Relaxed structures: Ga3Al5As8

The Al and Ga atoms of Ga3Al5As8 were arranged in different patterns on the sites that they share. All patterns used one cell of 16 atoms with 8 of these sites, and the atoms and the lattice relaxed.

Ga3Al5As8 (Cm), Cm order with 50% unlike pairs, relaxed in r2SCAN (VASP):
{"group": "Cm", "cell": {"a": 13.898, "b": 8.024, "c": 6.949, "beta": 109.48}, "sites": [["Al", "2a", 0.0004, 0, 0.0003], ["Al", "2a", 0.0004, 0.5, 0.0001], ["Al", "2a", 0.2494, 0.5, 0.4998], ["Al", "4b", 0.0002, 0.2502, 0.4999], ["As", "2a", 0.0621, 0, 0.3746], ["As", "2a", 0.0623, 0.5, 0.3747], ["As", "2a", 0.3128, 0.5, 0.8748], ["As", "2a", 0.3128, 0, 0.875], ["As", "4b", 0.0622, 0.25, 0.8746], ["As", "4b", 0.3127, 0.2504, 0.3757], ["Ga", "2a", 0.2497, 0, 0.4997], ["Ga", "4b", 0.25, 0.2498, 0.0003]]}

Ga3Al5As8 (Cm), Cm order with 50% unlike pairs, relaxed in PBEsol (VASP):
{"group": "Cm", "cell": {"a": 13.901, "b": 8.026, "c": 6.949, "beta": 109.48}, "sites": [["Al", "2a", 0.0003, 0.5, 0.0001], ["Al", "2a", 0.0003, 0, 0.0005], ["Al", "2a", 0.2496, 0.5, 0.4998], ["Al", "4b", 0.0002, 0.2501, 0.5], ["As", "2a", 0.0623, 0.5, 0.3748], ["As", "2a", 0.0625, 0, 0.3751], ["As", "2a", 0.3125, 0, 0.8746], ["As", "2a", 0.3126, 0.5, 0.8754], ["As", "4b", 0.0624, 0.2499, 0.8749], ["As", "4b", 0.3125, 0.25, 0.3751], ["Ga", "2a", 0.2499, 0, 0.4997], ["Ga", "4b", 0.2499, 0.2497, 0]]}

Ga3Al5As8 (Cm), Cm order with 58% unlike pairs, relaxed in r2SCAN (VASP):
{"group": "Cm", "cell": {"a": 13.896, "b": 8.025, "c": 6.948, "beta": 109.45}, "sites": [["Al", "2a", 0.2504, 0, 0.5002], ["Al", "4b", 0.0001, 0.2496, 0.4997], ["Al", "4b", 0.2505, 0.25, 0.0003], ["As", "2a", 0.0626, 0.5, 0.3757], ["As", "2a", 0.063, 0, 0.3758], ["As", "2a", 0.3126, 0.5, 0.8754], ["As", "2a", 0.3126, 0, 0.8752], ["As", "4b", 0.0631, 0.25, 0.8745], ["As", "4b", 0.3128, 0.2497, 0.3748], ["Ga", "2a", 0.0003, 0, 0.0001], ["Ga", "2a", 0.0006, 0.5, 0.0005], ["Ga", "2a", 0.2503, 0.5, 0.5001]]}

Ga3Al5As8 (Cm), Cm order with 58% unlike pairs, relaxed in PBEsol (VASP):
{"group": "Cm", "cell": {"a": 13.9, "b": 8.027, "c": 6.949, "beta": 109.45}, "sites": [["Al", "2a", 0.2504, 0, 0.5003], ["Al", "4b", 0.0002, 0.2497, 0.4997], ["Al", "4b", 0.2505, 0.2501, 0.0004], ["As", "2a", 0.0628, 0.5, 0.3753], ["As", "2a", 0.0628, 0, 0.375], ["As", "2a", 0.3127, 0.5, 0.8748], ["As", "2a", 0.3129, 0, 0.8756], ["As", "4b", 0.0629, 0.25, 0.8749], ["As", "4b", 0.3128, 0.2501, 0.3752], ["Ga", "2a", 0.0002, 0, 0.9997], ["Ga", "2a", 0.0005, 0.5, 0.0004], ["Ga", "2a", 0.2503, 0.5, 0.5]]}

Ga3Al5As8 (P1), relaxed in r2SCAN (VASP):
16
Lattice="2.3168 -4.0118 6.5531 2.3179 4.0111 6.5512 -6.949 0 -0.0008" pbc="T T T"
As 0 0.002 2.45
Al -2.312 0.004 3.274
Al 1.159 2.005 3.274
As 1.16 -2.006 5.731
As -2.32 -0.004 5.728
As 1.159 2.005 5.727
Al -1.155 -2.004 6.546
Al 2.313 0.002 6.546
Ga -1.16 2.004 6.548
Al 2.314 4.008 6.545
As -1.158 -2.008 9.003
As 2.317 -0.005 9.001
As -1.155 2.009 9.006
Ga 0.002 0 9.825
Ga -3.474 2.002 9.82
As -0.002 0.002 12.284

Ga3Al5As8 (P1), relaxed in PBEsol (VASP):
16
Lattice="2.3172 -4.013 6.554 2.3182 4.0128 6.5525 -6.9498 0 -0.0009" pbc="T T T"
As 0.003 -0.002 2.451
Al -2.313 0.003 3.274
Al 1.158 2.006 3.275
As 1.162 -2.007 5.728
As -2.317 0.001 5.731
As 1.155 2.006 5.73
Al -1.154 -2.004 6.547
Al 2.314 0.003 6.548
Ga -1.16 2.006 6.55
Al 2.316 4.009 6.546
As -1.155 -2.004 9.006
As 2.314 -0.002 9.006
As -1.159 2.007 9.007
Ga 0 0.003 9.826
Ga -3.475 2.001 9.822
As 0.001 0 12.282
